Relaxed structures: MoSe2

Hydrostatic pressure was applied to MoSe2. The atoms and the lattice relaxed at each pressure.

MoSe2 (P-6m2), unstable to distortion according to a learned potential, relaxed in HSE06+D3 (VASP):
{"group": "P-6m2", "cell": {"a": 3.262, "c": 7.139}, "sites": [["Mo", "1a", 0, 0, 0], ["Se", "2h", "1/3", "2/3", 0.2316]]}

MoSe2 (P-6m2), unstable to distortion according to a learned potential, relaxed in rev-vdW-DF2 (VASP):
{"group": "P-6m2", "cell": {"a": 3.299, "c": 7.125}, "sites": [["Mo", "1a", 0, 0, 0], ["Se", "2h", "1/3", "2/3", 0.2355]]}

MoSe2 (P-6m2), unstable to distortion according to a learned potential, relaxed in r2SCAN+D3(BJ) (VASP):
{"group": "P-6m2", "cell": {"a": 3.3, "c": 7.094}, "sites": [["Mo", "1a", 0, 0, 0], ["Se", "2h", "1/3", "2/3", 0.2338]]}

MoSe2 (P-6m2), at 0.5 GPa, relaxed in HSE06+D3 (VASP):
{"group": "P-6m2", "cell": {"a": 3.256, "c": 7.055}, "sites": [["Mo", "1a", 0, 0, 0], ["Se", "2h", "1/3", "2/3", 0.2345]]}

MoSe2 (P-6m2), at 0.5 GPa, relaxed in rev-vdW-DF2 (VASP):
{"group": "P-6m2", "cell": {"a": 3.293, "c": 7.057}, "sites": [["Mo", "1a", 0, 0, 0], ["Se", "2h", "1/3", "2/3", 0.2379]]}

MoSe2 (P-6m2), at 0.5 GPa, relaxed in r2SCAN+D3(BJ) (VASP):
{"group": "P-6m2", "cell": {"a": 3.293, "c": 7.025}, "sites": [["Mo", "1a", 0, 0, 0], ["Se", "2h", "1/3", "2/3", 0.2363]]}

MoSe2 (P-6m2), at 1 GPa, relaxed in HSE06+D3 (VASP):
{"group": "P-6m2", "cell": {"a": 3.25, "c": 6.992}, "sites": [["Mo", "1a", 0, 0, 0], ["Se", "2h", "1/3", "2/3", 0.2367]]}

MoSe2 (P-6m2), at 1 GPa, relaxed in rev-vdW-DF2 (VASP):
{"group": "P-6m2", "cell": {"a": 3.286, "c": 6.995}, "sites": [["Mo", "1a", 0, 0, 0], ["Se", "2h", "1/3", "2/3", 0.2402]]}

MoSe2 (P-6m2), at 1 GPa, relaxed in r2SCAN+D3(BJ) (VASP):
{"group": "P-6m2", "cell": {"a": 3.287, "c": 6.97}, "sites": [["Mo", "1a", 0, 0, 0], ["Se", "2h", "1/3", "2/3", 0.2382]]}

MoSe2 (P-6m2), at 1.5 GPa, relaxed in HSE06+D3 (VASP):
{"group": "P-6m2", "cell": {"a": 3.244, "c": 6.94}, "sites": [["Mo", "1a", 0, 0, 0], ["Se", "2h", "1/3", "2/3", 0.2385]]}

MoSe2 (P-6m2), at 1.5 GPa, relaxed in rev-vdW-DF2 (VASP):
{"group": "P-6m2", "cell": {"a": 3.28, "c": 6.947}, "sites": [["Mo", "1a", 0, 0, 0], ["Se", "2h", "1/3", "2/3", 0.2419]]}

MoSe2 (P-6m2), at 1.5 GPa, relaxed in r2SCAN+D3(BJ) (VASP):
{"group": "P-6m2", "cell": {"a": 3.281, "c": 6.923}, "sites": [["Mo", "1a", 0, 0, 0], ["Se", "2h", "1/3", "2/3", 0.2399]]}
